Relaxed structures: PbPt3S4

In PbPt3S4, every Pt atom was replaced by Ni or Pd. Each began in the structure of PbPt3S4, and the atoms and the lattice relaxed within its symmetry.

PbPd3S4 (Pmmm), held on the lattice of PbPt3S4, relaxed in LDA (VASP):
{"group": "Pmmm", "cell": {"a": 3.44, "b": 3.556, "c": 13.358}, "sites": [["Pb", "1g", 0, 0.5, 0.5], ["Pd", "1e", 0, 0.5, 0], ["Pd", "2s", 0.5, 0, 0.2249], ["S", "2q", 0, 0, 0.1113], ["S", "2q", 0, 0, 0.338]]}
